Relaxed structures: Hf5N5O2

Biaxial strain was applied to Hf5N5O2 in the (001) plane. Positive strain is tensile. Indices refer to the conventional cell of the ordered crystal (C2/m). The atoms and the rest of the lattice relaxed, so that the only stress is the imposed one.

Hf5N5O2 (C2/m), relaxed in PBE (VASP):
{"group": "C2/m", "cell": {"a": 10.407, "b": 3.069, "c": 9.116, "beta": 105.52}, "sites": [["Hf", "2a", 0, 0, 0], ["Hf", "4i", 0.1127, 0, 0.4232], ["Hf", "4i", 0.2035, 0.5, 0.8096], ["N", "2d", 0, 0.5, 0.5], ["N", "4i", 0.1565, 0.5, 0.0532], ["N", "4i", 0.2369, 0.5, 0.3528], ["O", "4i", 0.0452, 0, 0.7872]]}

Hf5N5O2 (C2/m), relaxed in rSCAN (VASP):
{"group": "C2/m", "cell": {"a": 10.34, "b": 3.048, "c": 9.052, "beta": 105.56}, "sites": [["Hf", "2a", 0, 0, 0], ["Hf", "4i", 0.1125, 0, 0.423], ["Hf", "4i", 0.2033, 0.5, 0.8096], ["N", "2d", 0, 0.5, 0.5], ["N", "4i", 0.1565, 0.5, 0.0529], ["N", "4i", 0.2373, 0.5, 0.3531], ["O", "4i", 0.0451, 0, 0.7873]]}

Hf5N5O2 (C2/m), -1.6% biaxial strain in the (001) plane, relaxed in PBE (VASP):
{"group": "C2/m", "cell": {"a": 10.241, "b": 3.019, "c": 9.221, "beta": 105.32}, "sites": [["Hf", "2a", 0, 0, 0], ["Hf", "4i", 0.1121, 0, 0.4216], ["Hf", "4i", 0.2034, 0.5, 0.8076], ["N", "2d", 0, 0.5, 0.5], ["N", "4i", 0.1575, 0.5, 0.0559], ["N", "4i", 0.2383, 0.5, 0.3525], ["O", "4i", 0.0433, 0, 0.7877]]}

Hf5N5O2 (C2/m), -0.8% biaxial strain in the (001) plane, relaxed in PBE (VASP):
{"group": "C2/m", "cell": {"a": 10.325, "b": 3.044, "c": 9.166, "beta": 105.42}, "sites": [["Hf", "2a", 0, 0, 0], ["Hf", "4i", 0.1124, 0, 0.4224], ["Hf", "4i", 0.2035, 0.5, 0.8086], ["N", "2d", 0, 0.5, 0.5], ["N", "4i", 0.157, 0.5, 0.0545], ["N", "4i", 0.2376, 0.5, 0.3526], ["O", "4i", 0.0443, 0, 0.7874]]}

Hf5N5O2 (C2/m), +0.8% biaxial strain in the (001) plane, relaxed in PBE (VASP):
{"group": "C2/m", "cell": {"a": 10.491, "b": 3.093, "c": 9.07, "beta": 105.63}, "sites": [["Hf", "2a", 0, 0, 0], ["Hf", "4i", 0.113, 0, 0.424], ["Hf", "4i", 0.2035, 0.5, 0.8104], ["N", "2d", 0, 0.5, 0.5], ["N", "4i", 0.1562, 0.5, 0.0521], ["N", "4i", 0.2364, 0.5, 0.3531], ["O", "4i", 0.046, 0, 0.787]]}

Hf5N5O2 (C2/m), +1.6% biaxial strain in the (001) plane, relaxed in PBE (VASP):
{"group": "C2/m", "cell": {"a": 10.574, "b": 3.118, "c": 9.029, "beta": 105.74}, "sites": [["Hf", "2a", 0, 0, 0], ["Hf", "4i", 0.1132, 0, 0.4248], ["Hf", "4i", 0.2035, 0.5, 0.8112], ["N", "2d", 0, 0.5, 0.5], ["N", "4i", 0.1558, 0.5, 0.051], ["N", "4i", 0.2358, 0.5, 0.3534], ["O", "4i", 0.0468, 0, 0.7868]]}

Hf5N5O2 (C2/m), +1.6% biaxial strain in the (001) plane, relaxed in rSCAN (VASP):
{"group": "C2/m", "cell": {"a": 10.5, "b": 3.098, "c": 8.967, "beta": 105.79}, "sites": [["Hf", "2a", 0, 0, 0], ["Hf", "4i", 0.113, 0, 0.4244], ["Hf", "4i", 0.2031, 0.5, 0.8111], ["N", "2d", 0, 0.5, 0.5], ["N", "4i", 0.1558, 0.5, 0.0506], ["N", "4i", 0.2361, 0.5, 0.3536], ["O", "4i", 0.0466, 0, 0.7869]]}

Hf5N5O2 (C2/m), +1.6% biaxial strain in the (001) plane, other dimensions held, relaxed in PBE (VASP):
{"group": "C2/m", "cell": {"a": 10.574, "b": 3.118, "c": 9.126, "beta": 105.75}, "sites": [["Hf", "2a", 0, 0, 0], ["Hf", "4i", 0.1131, 0, 0.4246], ["Hf", "4i", 0.2039, 0.5, 0.8113], ["N", "2d", 0, 0.5, 0.5], ["N", "4i", 0.156, 0.5, 0.0519], ["N", "4i", 0.236, 0.5, 0.3538], ["O", "4i", 0.0467, 0, 0.7876]]}
